Relaxed structures: Li6S2Se

Films of Li6S2Se with (101) faces were cut to different thicknesses. Each has the bulk's composition, and bare surfaces. Indices refer to the conventional cell of the ordered crystal (I4/mmm). On the cubic axes of the simpler crystal in which S and Se aren't told apart, (101) is of the type {331}. The in-plane lattice was held at the bulk's, and all atoms relaxed.

Li6S2Se (I4/mmm), relaxed in PBEsol (GPAW):
{"group": "I4/mmm", "cell": {"a": 4.089, "c": 17.389}, "sites": [["Li", "4d", 0, 0.5, 0.25], ["Li", "8g", 0, 0.5, 0.0874], ["S", "4e", 0, 0, 0.3312], ["Se", "2a", 0, 0, 0]]}

The (101) surface of Li6S2Se (I4/mmm), 4.0 Å film, relaxed in PBEsol (GPAW):
9
Lattice="4.0892 -0.0001 0 -2.0446 8.9318 0 0 0 16.2634" pbc="T T F"
Li 0 1.013 6.572
S 2.045 2.301 6.955
Li 0 3.534 7.251
Li 0 6.639 7.88
Se 2.045 7.996 8.132
Li 2.045 0.421 8.383
Li 2.045 3.526 9.013
S 0 4.758 9.308
Li 2.045 6.046 9.691

The (101) surface of Li6S2Se (I4/mmm), 7.9 Å film, relaxed in PBEsol (GPAW):
18
Lattice="4.0892 -0.0001 0 -2.0446 8.9318 0 0 0 20.22" pbc="T T F"
Li 0 1.04 6.506
S 2.045 2.343 6.871
Li 0 3.531 7.248
Li 0 6.64 7.972
Se 2.045 7.984 8.062
Li 2.045 0.556 8.469
Li 2.045 3.282 9.117
S 0 4.689 9.394
Li 2.045 6.062 9.795
Li 0 0.062 10.425
S 2.045 1.434 10.826
Li 0 2.842 11.103
Li 0 5.568 11.751
Se 2.045 7.071 12.158
Li 0 8.415 12.248
Li 2.045 2.592 12.972
S 0 3.78 13.349
Li 2.045 5.084 13.714

The (101) surface of Li6S2Se (I4/mmm), 11.9 Å film, relaxed in PBEsol (GPAW):
27
Lattice="4.0892 -0.0001 0 -2.0446 8.9318 0 0 0 24.1767" pbc="T T F"
Li 0 1.048 6.486
S 2.045 2.354 6.856
Li 0 3.533 7.246
Li 0 6.643 7.955
Se 2.045 7.983 8.033
Li 2.045 0.561 8.453
Li 2.045 3.273 9.113
S 0 4.69 9.403
Li 2.045 6.057 9.747
Li 0 0.064 10.406
S 2.045 1.446 10.79
Li 0 2.817 11.096
Li 0 5.579 11.747
Se 2.045 7.06 12.088
Li 0 8.54 12.43
Li 2.045 2.371 13.081
S 0 3.741 13.386
Li 2.045 5.124 13.771
Li 2.045 8.063 14.429
S 2.045 0.497 14.774
Li 0 1.915 15.064
Li 0 4.627 15.724
Se 2.045 6.137 16.143
Li 0 7.477 16.222
Li 2.045 1.654 16.93
S 0 2.834 17.32
Li 2.045 4.14 17.691

The (101) surface of Li6S2Se (I4/mmm), 15.8 Å film, relaxed in PBEsol (GPAW):
36
Lattice="4.0892 -0.0001 0 -2.0446 8.9318 0 0 0 28.1334" pbc="T T F"
Li 0 1.049 6.469
S 2.044 2.356 6.841
Li 0 3.534 7.233
Li 0 6.644 7.941
Se 2.045 7.984 8.016
Li 2.045 0.562 8.437
Li 2.045 3.273 9.099
S 0 4.69 9.391
Li 2.045 6.057 9.73
Li 0 0.066 10.389
S 2.045 1.45 10.775
Li 0 2.816 11.087
Li 0 5.584 11.73
Se 2.045 7.06 12.067
Li 0 8.543 12.42
Li 2.045 2.359 13.075
S 0 3.739 13.391
Li 2.045 5.115 13.72
Li 2.045 8.068 14.413
S 2.045 0.512 14.743
Li 0 1.892 15.058
Li 0.001 4.64 15.714
Se 2.045 6.124 16.067
Li 0.001 7.6 16.404
Li 2.045 1.436 17.047
S 0.001 2.802 17.358
Li 2.045 4.186 17.744
Li 2.045 7.126 18.404
S 0.001 8.494 18.742
Li 0.001 0.979 19.035
Li 0.001 3.689 19.696
Se 2.045 5.199 20.117
Li 0.001 6.54 20.193
Li 2.045 0.718 20.901
S 0.001 1.896 21.292
Li 2.045 3.202 21.665
